Relaxed structures from a DFT study of Ge on Be's site in BeO (P63mc)

They can include metastable forms and reference structures, such as a clean host or a free molecule. Learned potentials proposed many of the starting structures, and made any amorphous part.

A periodic cell (Be51GeO52, charge +2), relaxed in r2SCAN:
104
Lattice="6.7271 6.991 0 -2.6908 9.3213 0 4.0363 2.3303 8.741" pbc="T T T"
Be 1.426 3.967 0.023
Be 5.342 6.105 0.024
Be 0.007 6.212 0.003
Be 2.688 6.223 0.004
Be -1.315 8.432 0.022
Be 1.337 8.538 0.003
Be 3.922 8.574 0.022
Be 0.113 10.895 0.023
Be 2.695 10.885 0.003
Be 5.305 10.964 0.022
Be 1.35 13.195 0.004
Be 4.024 13.205 0.004
O 1.343 3.883 1.649
O 0 6.215 1.648
O 5.375 6.216 1.65
O -1.345 8.547 1.646
O 1.343 8.544 1.648
O 4.036 8.544 1.646
O -0.001 10.871 1.649
O 5.385 10.878 1.646
O 4.031 3.879 1.655
O 2.691 6.215 1.652
O 6.725 8.545 1.733
O 2.696 10.875 1.65
O 4.032 13.21 1.65
Be 2.697 3.108 2.2
Be 4.019 5.425 2.194
Be 1.346 5.457 2.193
Be 0.013 7.757 2.197
Be 2.673 7.764 2.195
Be 1.365 10.088 2.193
Be 4.031 10.104 2.2
Be 2.691 12.427 2.188
Be 5.379 12.449 2.195
Be 4.035 14.751 2.199
Be 5.298 7.724 2.253
Be -1.267 10.049 2.253
Be 6.724 10.192 2.253
O 2.69 3.107 3.846
O 1.344 5.439 3.83
O 4.036 5.434 3.845
O -0.001 7.767 3.835
O 2.689 7.771 3.832
O 5.377 7.766 3.845
O 8.076 7.762 3.845
O 1.345 10.095 3.83
O 4.038 10.096 3.833
O 6.725 10.104 3.845
O 2.688 12.429 3.844
O 5.382 12.428 3.832
O 4.038 14.76 3.832
Be 4.038 3.883 4.338
Be 1.34 3.898 4.365
Be 2.679 6.225 4.354
Be 5.392 6.211 4.365
Be 1.342 8.543 4.37
Be 4.026 8.548 4.38
Be 6.727 8.546 4.384
Be 0.007 10.864 4.365
Be 2.69 10.862 4.353
Be 5.37 10.882 4.379
Be 4.047 13.208 4.353
Be 6.726 13.207 4.369
Be 5.385 15.523 4.381
O 2.685 6.225 6.009
O 5.39 6.22 6.012
O 1.341 8.549 6.021
O 4.036 8.543 6.022
O 6.729 8.548 6.021
O 9.413 8.536 6.012
O 2.691 10.864 6.008
O 5.376 10.877 6.022
O 8.063 10.881 6.012
O 4.046 13.206 6.009
O 6.731 13.206 6.021
O 5.379 15.53 6.024
O 4.035 3.884 6.07
Be 2.643 3.081 6.433
Be 4.035 5.492 6.431
Be 2.737 12.4 6.428
Be 2.683 7.784 6.543
Be 5.385 7.781 6.545
Be 8.062 7.753 6.546
Be 1.343 10.09 6.539
Be 4.042 10.088 6.544
Be 6.711 10.099 6.545
Be 5.398 12.427 6.543
Be 8.067 12.438 6.539
Be 4.044 14.758 6.541
Be 6.728 14.758 6.551
O 6.718 5.425 8.212
O 4.037 5.558 8.166
O 8.057 7.749 8.207
O 2.681 7.789 8.205
O 5.39 7.78 8.204
O 9.312 10.039 8.168
O 4.042 10.084 8.203
O 6.71 10.099 8.203
O 2.793 12.367 8.166
O 5.404 12.425 8.206
O 8.086 12.427 8.21
O 6.726 14.758 8.21
O 8.066 17.102 8.211
Ge 4.035 3.884 8.704

A periodic cell (Be51GeO52), relaxed in r2SCAN:
104
Lattice="6.7271 6.991 0 -2.6908 9.3213 0 4.0363 2.3303 8.741" pbc="T T T"
Ge 0.05 1.551 0.042
Be 0.009 6.204 -0.001
Be 2.69 6.223 -0.001
Be 2.722 10.88 0.007
Be 1.33 13.18 0.004
Be 4.017 13.233 0.006
O 1.34 8.544 1.65
O -1.345 8.557 1.648
O 1.331 3.878 1.657
O 4.024 3.873 1.657
O -0.003 6.212 1.652
O 2.69 6.215 1.656
O 5.367 6.224 1.659
O 4.037 8.541 1.655
O -0.011 10.861 1.654
O 2.701 10.877 1.658
O 5.39 10.88 1.654
O 4.026 13.218 1.656
O 6.704 8.547 2.134
Be 2.678 3.097 2.19
Be 1.342 5.441 2.185
Be 4.026 5.428 2.192
Be -0.001 7.766 2.187
Be 2.682 7.77 2.188
Be 1.35 10.093 2.183
Be 4.047 10.095 2.19
Be 2.686 12.43 2.19
Be 5.378 12.438 2.187
Be 4.032 14.775 2.183
Be 5.337 7.751 2.305
Be -1.327 10.08 2.298
Be 6.718 10.136 2.303
O 2.685 3.102 3.849
O 1.344 5.446 3.825
O 4.028 5.423 3.845
O -0.002 7.76 3.836
O 2.678 7.776 3.832
O 1.35 10.093 3.822
O 4.046 10.093 3.836
O 2.687 12.429 3.84
O 5.378 12.436 3.83
O 4.037 14.77 3.826
O 5.321 7.739 3.925
O 8.116 7.735 3.917
O 6.72 10.161 3.923
Be 6.721 8.547 4.349
Be 2.694 10.858 4.347
Be 4.045 13.218 4.347
Be 1.342 3.908 4.388
Be 4.031 3.877 4.377
Be 2.678 6.226 4.353
Be 5.379 6.202 4.386
Be 1.336 8.544 4.368
Be 4.013 8.543 4.403
Be 0.015 10.861 4.386
Be 5.368 10.895 4.401
Be 6.727 13.205 4.368
Be 5.388 15.519 4.399
O 2.669 6.237 5.983
O 5.407 6.215 6.006
O 1.333 8.548 6.018
O 4.026 8.54 6.04
O 9.422 8.527 6.01
O 6.731 8.552 6.029
O 2.689 10.838 5.974
O 5.363 10.884 6.04
O 8.061 10.899 6.011
O 4.067 13.217 5.974
O 6.734 13.209 6.018
O 5.382 15.519 6.037
O 4.041 3.882 6.068
Be 2.637 3.079 6.503
Be 4.032 5.511 6.489
Be 1.343 10.099 6.545
Be 2.767 12.382 6.469
Be 8.077 12.439 6.548
Be 4.037 14.747 6.55
Be 2.675 7.783 6.558
Be 5.392 7.775 6.552
Be 8.064 7.755 6.551
Be 4.034 10.087 6.563
Be 6.716 10.102 6.552
Be 5.397 12.434 6.558
Be 6.727 14.757 6.561
O 3.007 12.238 8.033
O 4.018 5.753 8.07
O 9.173 9.965 8.097
O 6.711 5.41 8.208
O 8.044 7.717 8.211
O 2.651 7.826 8.211
O 5.409 7.798 8.21
O 4.062 10.043 8.212
O 6.689 10.101 8.209
O 5.458 12.431 8.212
O 8.097 12.434 8.208
O 6.727 14.761 8.215
O 8.064 17.114 8.206
Be 5.401 6.277 8.733
Be 9.361 8.494 8.738
Be 2.747 10.813 8.727
Be 5.378 10.867 8.738
Be 8.002 10.87 8.738
Be 4.118 13.172 8.729
Be 9.392 13.29 8.737

A periodic cell (Be51GeO52, charge -2), relaxed in r2SCAN:
104
Lattice="6.7271 6.991 0 -2.6908 9.3213 0 4.0363 2.3303 8.741" pbc="T T T"
Be 4.259 8.657 0.065
Be 5.399 10.682 0.056
Ge -0.194 1.689 0.221
O -1.35 8.553 1.64
O 1.318 3.878 1.657
O 4.02 3.878 1.652
O -0.005 6.212 1.664
O 2.686 6.217 1.662
O 5.361 6.242 1.652
O 1.327 8.545 1.651
O 3.981 8.544 1.741
O -0.007 10.868 1.652
O 2.697 10.884 1.663
O 5.361 10.929 1.742
O 4.016 13.233 1.656
Be 2.667 3.091 2.176
Be 1.337 5.441 2.177
Be 4.023 5.436 2.178
Be -0.012 7.774 2.169
Be 2.658 7.775 2.192
Be -1.362 10.103 2.209
Be 1.339 10.095 2.163
Be 4.037 10.103 2.223
Be 2.684 12.433 2.18
Be 5.365 12.457 2.193
Be 4.03 14.793 2.162
Be 5.297 7.775 2.335
O 6.676 8.572 2.299
Be 6.684 10.17 2.342
O 2.678 3.1 3.836
O 4.024 5.42 3.832
O 1.344 5.452 3.823
O -0.004 7.761 3.831
O 2.66 7.77 3.849
O 1.355 10.086 3.807
O 2.685 12.429 3.827
O 5.37 12.459 3.841
O 4.032 14.78 3.807
O 8.137 7.719 3.904
O 4.043 10.096 3.866
O 5.278 7.723 3.953
O 6.716 10.212 3.959
Be 6.724 8.552 4.268
Be 2.688 10.853 4.349
Be 4.04 13.232 4.344
Be 1.345 3.919 4.402
Be 4.028 3.873 4.373
Be 2.676 6.225 4.361
Be 5.376 6.201 4.383
Be 1.332 8.539 4.373
Be 3.996 8.54 4.432
Be 0.014 10.845 4.364
Be 5.361 10.915 4.432
Be 6.72 13.213 4.37
Be 5.39 15.528 4.386
O 2.677 10.816 5.946
O 4.069 13.236 5.944
O 4.047 3.876 6.023
O 2.679 6.224 5.975
O 5.429 6.215 5.98
O 1.337 8.53 6.019
O 6.74 8.556 6.013
O 8.078 10.903 6.005
O 6.721 13.213 6.003
O 5.388 15.518 6.026
O 6.742 17.824 5.972
O 4.025 8.534 6.059
O 5.358 10.892 6.061
Be 2.667 3.06 6.495
Be 4.061 5.487 6.486
Be 8.067 7.762 6.541
Be 1.349 10.088 6.541
Be 2.762 12.378 6.496
Be 8.067 12.443 6.544
Be 4.041 14.744 6.543
Be 2.686 7.752 6.604
Be 5.406 7.778 6.555
Be 4.025 10.097 6.599
Be 6.739 10.108 6.591
Be 5.372 12.438 6.586
Be 6.727 14.754 6.563
O 3.135 12.151 7.929
O 4.108 5.797 8.001
O 9.171 9.853 8.012
O 8.027 12.487 8.149
O 6.732 5.41 8.192
O 8.046 7.696 8.205
O 2.662 7.795 8.227
O 5.441 7.804 8.213
O 4.075 10.003 8.228
O 6.707 10.105 8.214
O 5.469 12.445 8.224
O 6.725 14.771 8.21
O 8.076 17.081 8.191
Be 5.421 6.256 8.7
Be 4.039 8.502 8.735
Be 9.39 8.484 8.7
Be 6.746 8.587 8.726
Be 2.738 10.875 8.691
Be 5.403 10.863 8.721
Be 4.024 13.147 8.697
Be 6.746 13.219 8.737
Be 5.365 15.504 8.73
Be 8.085 15.537 8.734

A periodic cell (Be51GeO52, charge -4), relaxed in r2SCAN:
104
Lattice="6.7271 6.991 0 -2.6908 9.3213 0 4.0363 2.3303 8.741" pbc="T T T"
Be 5.77 6.616 0.114
Be 5.54 10.329 0.114
Be -0.551 10.997 0.11
Ge -0.001 1.547 0.42
O 1.352 3.916 1.699
O 4.024 3.852 1.655
O 0 6.202 1.657
O 2.696 6.214 1.661
O 5.366 6.183 1.724
O -1.31 8.511 1.695
O 1.339 8.535 1.657
O 3.994 8.527 1.694
O 0.024 10.866 1.726
O 2.718 10.872 1.657
O 5.367 10.892 1.723
O 4.021 13.22 1.656
Be 1.361 10.09 2.141
Be 2.681 3.098 2.197
Be 1.348 5.448 2.166
Be 4.031 5.413 2.151
Be 0.011 7.746 2.177
Be 2.675 7.764 2.175
Be 4.045 10.083 2.197
Be 2.689 12.423 2.161
Be 5.373 12.431 2.15
Be 4.044 14.764 2.187
Be 5.339 7.742 2.264
Be -1.3 10.06 2.279
Be 6.721 10.142 2.271
O 6.737 8.538 2.411
O 4.019 5.404 3.832
O 1.342 5.458 3.811
O 0.014 7.74 3.842
O 2.668 7.77 3.832
O 1.375 10.074 3.804
O 4.048 10.083 3.845
O 2.69 12.42 3.821
O 5.375 12.446 3.823
O 4.047 14.766 3.821
O 2.682 3.096 3.851
O 5.268 7.712 3.939
O 8.174 7.683 3.941
O 6.715 10.218 3.942
Be 6.727 8.542 4.249
Be 2.67 6.223 4.343
Be 2.698 10.841 4.34
Be 4.054 13.221 4.341
Be 1.332 3.925 4.382
Be 4.028 3.87 4.381
Be 5.378 6.197 4.373
Be 1.343 8.532 4.379
Be 4.006 8.526 4.423
Be 0.034 10.829 4.377
Be 5.37 10.904 4.417
Be 6.726 13.199 4.379
Be 5.407 15.505 4.418
O 2.646 6.236 5.929
O 2.682 10.814 5.931
O 4.079 13.229 5.926
O 4.042 3.877 6.017
O 5.439 6.208 5.956
O 1.33 8.538 6.008
O 4.028 8.537 6.04
O 6.735 8.554 6
O 5.351 10.879 6.037
O 8.05 10.923 5.962
O 6.735 13.205 6.007
O 5.393 15.494 6.032
O 6.758 17.814 5.955
Be 2.63 3.058 6.48
Be 4.035 5.512 6.471
Be 2.765 12.384 6.462
Be 2.692 7.755 6.632
Be 5.398 7.763 6.573
Be 8.072 7.768 6.609
Be 1.34 10.096 6.553
Be 4.024 10.097 6.603
Be 6.732 10.091 6.574
Be 5.372 12.424 6.633
Be 8.087 12.434 6.554
Be 4.038 14.733 6.554
Be 6.73 14.746 6.57
O 4.018 5.952 7.887
O 8.973 9.819 7.894
O 3.153 12.172 7.88
O 6.683 5.403 8.182
O 7.938 7.619 8.176
O 5.406 7.819 8.215
O 2.632 7.943 8.188
O 4.073 10.04 8.226
O 6.661 10.079 8.212
O 5.574 12.377 8.187
O 8.116 12.399 8.182
O 6.73 14.75 8.205
O 8.081 17.132 8.183
Be 5.318 6.192 8.691
Be 4.012 8.522 8.705
Be 6.752 8.524 8.699
Be 8.112 10.821 8.694
Be 2.711 10.935 8.7
Be 5.382 10.893 8.704
Be 6.78 13.178 8.714
Be 5.337 15.496 8.706
Be 8.064 15.583 8.714

A periodic cell (Be51GeO52, charge -3, atomic moments summing to 0.6 μB), relaxed in r2SCAN:
104
Lattice="6.7271 6.991 0 -2.6908 9.3213 0 4.0363 2.3303 8.741" pbc="T T T"
Be 4.195 8.545 0
Be 5.435 10.73 0.035
Be -0.549 10.99 0.118
Ge -0.041 1.782 0.372
O -1.338 8.545 1.65
O 1.368 3.947 1.716
O 4.031 3.864 1.656
O -0.001 6.218 1.662
O 2.702 6.228 1.66
O 5.363 6.214 1.651
O 1.333 8.541 1.652
O 3.999 8.548 1.704
O 0.007 10.872 1.72
O 2.707 10.877 1.655
O 5.343 10.952 1.74
O 4.018 13.232 1.655
Be 1.352 10.096 2.141
Be 2.679 3.106 2.205
Be 4.031 5.426 2.169
Be 1.353 5.468 2.187
Be 0 7.769 2.169
Be 2.677 7.782 2.175
Be 4.044 10.102 2.203
Be 2.69 12.423 2.172
Be 5.368 12.466 2.197
Be 4.031 14.786 2.161
Be 5.332 7.761 2.259
Be -1.305 10.069 2.288
Be 6.712 10.161 2.262
O 6.737 8.512 2.392
O 4.026 5.409 3.824
O 1.345 5.464 3.825
O 0.007 7.749 3.834
O 2.667 7.772 3.833
O 1.375 10.075 3.806
O 2.693 12.419 3.824
O 5.375 12.458 3.844
O 4.042 14.772 3.807
O 2.687 3.094 3.853
O 5.267 7.71 3.931
O 8.177 7.685 3.944
O 4.051 10.086 3.852
O 6.718 10.216 3.932
Be 6.729 8.542 4.213
Be 2.676 6.226 4.343
Be 2.701 10.841 4.344
Be 1.338 3.92 4.387
Be 4.034 3.866 4.375
Be 5.381 6.199 4.369
Be 1.343 8.533 4.371
Be 4.007 8.528 4.418
Be 0.04 10.833 4.376
Be 5.373 10.904 4.42
Be 4.046 13.223 4.353
Be 6.727 13.205 4.383
Be 5.403 15.504 4.41
O 2.661 6.226 5.939
O 2.687 10.803 5.941
O 4.068 13.219 5.949
O 4.049 3.868 6.009
O 5.442 6.203 5.957
O 1.342 8.521 6.018
O 4.031 8.52 6.05
O 6.746 8.542 6.01
O 5.361 10.868 6.043
O 8.066 10.906 5.98
O 6.733 13.203 6.009
O 5.395 15.499 6.038
O 6.762 17.805 5.965
Be 4.048 5.485 6.448
Be 2.657 3.055 6.495
Be 1.355 10.079 6.543
Be 2.756 12.367 6.49
Be 8.081 12.426 6.547
Be 2.694 7.74 6.6
Be 5.413 7.755 6.561
Be 8.076 7.757 6.552
Be 4.036 10.083 6.59
Be 6.744 10.089 6.582
Be 5.373 12.417 6.627
Be 4.041 14.725 6.554
Be 6.732 14.735 6.571
O 4.05 5.869 7.903
O 9.075 9.821 7.944
O 3.092 12.141 7.931
O 6.713 5.417 8.183
O 8.045 7.657 8.214
O 2.651 7.81 8.226
O 5.434 7.794 8.219
O 4.07 9.999 8.219
O 6.7 10.082 8.219
O 5.543 12.371 8.187
O 8.103 12.436 8.171
O 6.733 14.74 8.211
O 8.072 17.075 8.188
Be 5.358 6.185 8.72
Be 4.045 8.501 8.728
Be 9.393 8.522 8.687
Be 6.746 8.554 8.72
Be 2.732 10.859 8.687
Be 5.398 10.885 8.705
Be 6.75 13.165 8.718
Be 5.355 15.466 8.728
Be 8.072 15.534 8.733

A periodic cell (Be51GeO52, charge -1, atomic moments summing to 0.6 μB), relaxed in r2SCAN:
104
Lattice="6.7271 6.991 0 -2.6908 9.3213 0 4.0363 2.3303 8.741" pbc="T T T"
Be 4.039 8.554 0.002
Be 2.718 10.882 0
Be 5.382 10.883 0.006
Be 4.031 13.223 0.001
Ge -0.178 1.671 0.178
O 1.335 8.544 1.65
O -1.345 8.554 1.649
O 1.327 3.877 1.655
O 4.025 3.873 1.655
O -0.002 6.212 1.656
O 2.69 6.215 1.657
O 5.367 6.231 1.654
O 4.009 8.537 1.69
O -0.007 10.863 1.656
O 2.703 10.88 1.658
O 5.38 10.908 1.692
O 4.023 13.224 1.656
Be 2.675 3.091 2.183
Be 1.341 5.44 2.18
Be 4.027 5.429 2.184
Be -0.006 7.769 2.179
Be 2.671 7.771 2.192
O 6.715 8.548 2.243
Be 1.348 10.095 2.173
Be 4.046 10.097 2.198
Be 2.687 12.431 2.186
Be 5.373 12.449 2.193
Be 4.034 14.783 2.173
Be 5.324 7.759 2.32
Be -1.326 10.081 2.272
Be 6.707 10.15 2.322
O 2.683 3.099 3.841
O 1.346 5.448 3.822
O 4.029 5.421 3.837
O 0.001 7.757 3.834
O 2.672 7.772 3.839
O 1.358 10.088 3.815
O 4.047 10.093 3.846
O 2.687 12.428 3.833
O 5.375 12.446 3.836
O 4.037 14.774 3.817
O 5.3 7.731 3.938
O 8.138 7.719 3.92
O 6.72 10.187 3.94
Be 6.729 8.547 4.304
Be 4.041 13.223 4.349
Be 1.347 3.913 4.393
Be 4.031 3.874 4.378
Be 2.68 6.223 4.355
Be 5.381 6.2 4.384
Be 1.337 8.541 4.37
Be 4.007 8.542 4.415
Be 0.021 10.851 4.377
Be 2.694 10.857 4.351
Be 5.365 10.903 4.415
Be 6.726 13.207 4.369
Be 5.393 15.517 4.397
O 4.04 3.882 6.042
O 2.674 6.232 5.977
O 5.424 6.217 5.99
O 1.337 8.538 6.018
O 4.027 8.54 6.049
O 6.739 8.555 6.021
O 2.685 10.83 5.964
O 5.362 10.887 6.049
O 8.068 10.901 6.005
O 4.067 13.224 5.963
O 6.729 13.208 6.011
O 5.388 15.514 6.034
O 6.741 17.831 5.989
Be 2.655 3.065 6.493
Be 4.052 5.498 6.483
Be 8.068 7.755 6.545
Be 1.35 10.094 6.545
Be 2.757 12.386 6.508
Be 8.075 12.44 6.543
Be 4.041 14.743 6.549
Be 2.682 7.769 6.574
Be 5.401 7.777 6.551
Be 4.028 10.094 6.581
Be 6.727 10.105 6.562
Be 5.383 12.436 6.572
Be 6.729 14.753 6.563
O 4.074 5.804 8.021
O 9.141 9.884 8.036
O 3.054 12.209 7.999
O 6.723 5.412 8.201
O 8.042 7.699 8.208
O 2.655 7.806 8.22
O 5.429 7.81 8.21
O 4.064 10.027 8.22
O 6.699 10.113 8.215
O 5.463 12.439 8.218
O 8.071 12.453 8.18
O 6.729 14.763 8.213
O 8.069 17.094 8.199
Be 5.417 6.269 8.713
Be 4.045 8.524 8.738
Be 9.375 8.482 8.715
Be 6.739 8.566 8.734
Be 2.736 10.863 8.709
Be 5.378 10.872 8.73
Be 4.061 13.158 8.712
Be 5.366 15.503 8.738

A periodic cell (Be51GeO52, charge +1, atomic moments summing to 0.8 μB), relaxed in r2SCAN:
104
Lattice="6.7271 6.991 0 -2.6908 9.3213 0 4.0363 2.3303 8.741" pbc="T T T"
Ge 0.022 1.551 0.001
Be 1.393 3.954 0.005
Be 5.333 6.138 0.006
Be 2.688 6.222 -0.001
Be -1.304 8.46 0.002
Be 3.946 8.556 0.006
Be 0.095 10.869 0.003
Be 2.708 10.882 0.001
Be 5.333 10.96 0.005
Be 1.341 13.188 0.001
Be 4.021 13.218 0.001
O -0.002 6.214 1.647
O 1.342 8.544 1.646
O 4.036 8.542 1.648
O -1.345 8.551 1.645
O -0.005 10.866 1.649
O 5.387 10.88 1.647
O 4.03 13.213 1.65
O 1.338 3.882 1.65
O 4.028 3.877 1.652
O 2.69 6.215 1.651
O 5.371 6.219 1.651
O 2.698 10.876 1.65
O 6.715 8.547 1.915
Be 2.689 3.103 2.191
Be 1.344 5.449 2.186
Be 4.023 5.427 2.19
Be 0.006 7.762 2.189
Be 2.678 7.767 2.188
Be 1.356 10.091 2.185
Be 4.038 10.1 2.191
Be 2.689 12.429 2.185
Be 5.379 12.443 2.187
Be 4.034 14.761 2.187
Be 5.321 7.739 2.271
Be -1.298 10.066 2.269
Be 6.722 10.162 2.271
O 2.688 3.105 3.843
O 1.344 5.441 3.825
O 4.033 5.431 3.841
O -0.002 7.765 3.833
O 2.686 7.773 3.829
O 1.346 10.094 3.824
O 4.041 10.095 3.831
O 2.688 12.429 3.838
O 5.381 12.431 3.828
O 4.037 14.764 3.826
O 5.359 7.758 3.878
O 8.088 7.753 3.875
O 6.723 10.123 3.877
Be 2.692 10.861 4.347
Be 4.045 13.212 4.347
Be 1.341 3.901 4.372
Be 4.035 3.881 4.356
Be 2.68 6.224 4.351
Be 5.386 6.208 4.371
Be 1.34 8.544 4.365
Be 4.022 8.546 4.385
Be 6.725 8.547 4.384
Be 0.009 10.864 4.372
Be 5.37 10.886 4.385
Be 6.727 13.207 4.365
Be 5.385 15.522 4.385
O 2.678 6.231 5.994
O 5.397 6.219 6.006
O 1.338 8.549 6.016
O 4.033 8.541 6.026
O 6.73 8.55 6.027
O 9.416 8.531 6.007
O 2.691 10.853 5.989
O 5.371 10.88 6.026
O 8.061 10.888 6.007
O 4.056 13.21 5.99
O 6.733 13.207 6.016
O 5.38 15.525 6.027
O 4.038 3.883 6.061
Be 2.64 3.08 6.47
Be 4.034 5.499 6.462
Be 2.679 7.784 6.546
Be 5.387 7.777 6.548
Be 8.064 7.753 6.548
Be 1.343 10.095 6.539
Be 4.039 10.087 6.548
Be 6.714 10.102 6.548
Be 2.749 12.393 6.451
Be 5.398 12.431 6.546
Be 8.072 12.438 6.54
Be 4.04 14.753 6.543
Be 6.727 14.758 6.553
O 4.027 5.657 8.116
O 9.237 10 8.126
O 2.9 12.302 8.098
O 6.716 5.419 8.207
O 8.05 7.733 8.206
O 2.668 7.806 8.204
O 5.398 7.789 8.204
O 4.052 10.066 8.202
O 6.699 10.1 8.203
O 5.429 12.427 8.204
O 8.09 12.431 8.205
O 6.726 14.759 8.208
O 8.064 17.106 8.205
Be 4.043 8.54 8.739
Be 5.376 10.868 8.738

A periodic cell (Be51GeO52, charge -2), relaxed in r2SCAN:
104
Lattice="6.7271 6.991 0 -2.6908 9.3213 0 4.0363 2.3303 8.741" pbc="T T T"
Be 1.3 3.63 0.004
Be 5.727 6.595 0.043
Ge 0.346 1.429 0.178
O 4.032 3.855 1.631
O -0.008 6.177 1.635
O 2.688 6.19 1.629
O -1.321 8.537 1.641
O 1.34 8.512 1.635
O 4.03 8.518 1.623
O 2.711 10.855 1.64
O 5.382 10.852 1.63
O 4.028 13.204 1.628
O 1.341 3.864 1.69
O 5.389 6.224 1.663
O 0.056 10.834 1.72
Be 1.349 5.414 2.147
Be 4.044 5.418 2.118
Be 2.688 7.737 2.142
Be 2.683 12.412 2.15
Be 5.373 12.407 2.149
Be 2.693 3.076 2.181
Be 0.003 7.735 2.157
O 6.699 8.555 2.154
Be 1.37 10.061 2.167
Be 4.049 10.063 2.152
Be 4.037 14.766 2.159
Be 5.351 7.746 2.262
Be -1.296 10.078 2.308
Be 6.724 10.123 2.284
O 2.681 3.08 3.836
O 1.334 5.434 3.795
O 4.024 5.397 3.806
O -0.005 7.733 3.811
O 2.677 7.744 3.802
O 1.357 10.05 3.805
O 4.046 10.058 3.804
O 2.685 12.398 3.8
O 5.37 12.41 3.796
O 4.034 14.749 3.801
O 5.313 7.712 3.909
O 8.111 7.712 3.908
O 6.702 10.147 3.911
Be 2.673 6.192 4.322
Be 1.338 8.507 4.346
Be 6.708 8.526 4.345
Be 2.692 10.817 4.31
Be 4.041 13.197 4.314
Be 6.716 13.18 4.347
Be 1.325 3.894 4.356
Be 4.025 3.852 4.353
Be 5.362 6.176 4.368
Be 4.012 8.506 4.385
Be 0.016 10.834 4.372
Be 5.357 10.872 4.388
Be 5.387 15.499 4.382
O 2.647 6.2 5.942
O 2.677 10.778 5.906
O 8.015 10.897 5.943
O 4.059 13.198 5.915
O 4.034 3.834 6.004
O 5.376 6.165 5.988
O 1.325 8.505 5.987
O 4.011 8.496 6.017
O 6.705 8.523 6.01
O 5.334 10.859 6.019
O 6.707 13.186 5.989
O 5.382 15.497 5.993
O 6.729 17.813 5.968
Be 2.755 12.333 6.409
Be 3.99 5.423 6.494
Be 2.664 7.734 6.541
Be 1.326 10.069 6.513
Be 6.698 10.07 6.549
Be 9.325 10.054 6.491
Be 8.046 12.407 6.523
Be 4.041 14.727 6.517
Be 6.709 14.732 6.54
Be 5.375 7.71 6.572
Be 8.063 7.748 6.589
Be 4.016 10.047 6.555
Be 5.36 12.411 6.571
O 8.964 9.948 7.945
O 3.132 12.086 7.878
O 3.886 5.611 8.036
O 6.778 5.397 8.127
O 8.088 17.067 8.148
O 5.361 7.685 8.2
O 7.975 7.666 8.163
O 2.629 7.769 8.187
O 4.054 9.952 8.197
O 6.602 10.062 8.188
O 5.446 12.412 8.207
O 8.03 12.417 8.174
O 6.727 14.741 8.184
Be 4.046 8.449 8.712
Be 6.716 8.472 8.684
Be 2.736 10.781 8.658
Be 5.339 10.846 8.709
Be 7.969 10.826 8.666
Be 3.948 13.213 8.725
Be 6.719 13.189 8.717
Be 9.352 13.207 8.69
Be 5.366 15.533 8.688
Be 8.036 15.549 8.704

A periodic cell (Be51GeO52, charge -3, atomic moments summing to 0.6 μB), relaxed in r2SCAN:
104
Lattice="6.7271 6.991 0 -2.6908 9.3213 0 4.0363 2.3303 8.741" pbc="T T T"
Be 0.021 6.012 0.03
Be -1.259 8.342 0.022
Be 0.18 10.828 0.013
Be 5.363 10.849 0.014
Be 2.81 10.899 0.038
Be 4.031 13.19 0.02
O 2.664 6.189 1.645
O 1.299 8.522 1.647
O 1.321 3.835 1.661
O 4.027 3.86 1.659
O -0.012 6.135 1.694
O 5.368 6.205 1.655
O -1.345 8.446 1.667
O 3.988 8.527 1.672
Be -1.505 10.149 1.653
O 0.054 10.848 1.653
O 2.712 10.861 1.697
O 5.357 10.853 1.684
O 4.018 13.181 1.682
Be 2.659 3.048 2.175
Be 1.339 5.387 2.193
Be 4.02 5.425 2.16
Be -0.02 7.733 2.207
Be 2.643 7.748 2.168
Be 5.305 7.732 2.248
O 6.634 8.556 2.245
Be 1.329 10.065 2.205
Be 4.03 10.066 2.222
Be 2.673 12.409 2.215
Be 5.358 12.397 2.219
Be 4.025 14.75 2.199
Be 6.695 10.116 2.266
O 2.619 3.052 3.788
O 1.335 5.418 3.836
O 4.002 5.439 3.775
O 2.641 7.754 3.826
O 1.339 10.068 3.845
O 4.008 14.733 3.845
O -0.015 7.73 3.851
O 5.262 7.686 3.909
O 4.026 10.065 3.864
O 6.69 10.178 3.92
O 2.658 12.407 3.851
O 5.35 12.41 3.861
O 8.089 7.703 3.993
Be 6.727 8.498 3.957
Be 3.935 3.883 4.319
Be 1.317 3.867 4.413
Be 2.666 6.199 4.365
Be 5.344 6.168 4.393
Be 1.314 8.526 4.386
Be 3.995 8.501 4.412
Be -0.051 10.831 4.382
Be 2.667 10.85 4.392
Be 5.351 10.86 4.441
Be 4.004 13.188 4.393
Be 6.714 13.182 4.379
Be 5.361 15.531 4.4
O 3.725 4.021 5.806
O 5.375 6.156 6.014
O 2.627 6.254 5.99
O 1.318 8.539 6.027
O 4.008 8.477 6.034
O 9.412 8.53 6.03
O 2.695 10.795 6.006
O 7.972 10.874 6.029
O 4.074 13.172 6.006
O 6.735 13.198 6.009
O 6.691 8.515 6.121
O 5.335 10.847 6.075
O 5.369 15.484 6.056
Be 2.643 3.114 6.536
Be 3.983 5.406 6.52
Be 8.037 7.759 6.539
Be 2.655 7.746 6.581
Be 5.395 7.71 6.565
Be 4.024 10 6.611
Be 6.685 10.039 6.581
Be 1.328 10.114 6.571
Be 5.424 12.415 6.603
Be 8.065 12.408 6.558
Be 4.015 14.699 6.574
Be 6.715 14.746 6.572
Be 2.896 12.266 6.715
O 3.954 5.629 8.126
O 9.13 10.024 8.136
O 3.617 11.841 8.131
O 6.797 5.405 8.207
O 5.418 7.648 8.235
O 2.632 7.726 8.237
O 8.076 7.726 8.228
O 4.072 9.752 8.22
O 6.631 10.079 8.238
O 8.11 12.411 8.218
O 5.656 12.493 8.21
O 6.758 14.764 8.229
O 8.072 17.021 8.208
Ge 4.512 3.567 8.393
Be 5.368 6.089 8.73
Be 6.706 8.512 8.714
Be 9.42 8.576 8.725
Be 5.255 10.884 8.687
Be 7.98 10.853 8.737
Be 5.398 15.527 8.74
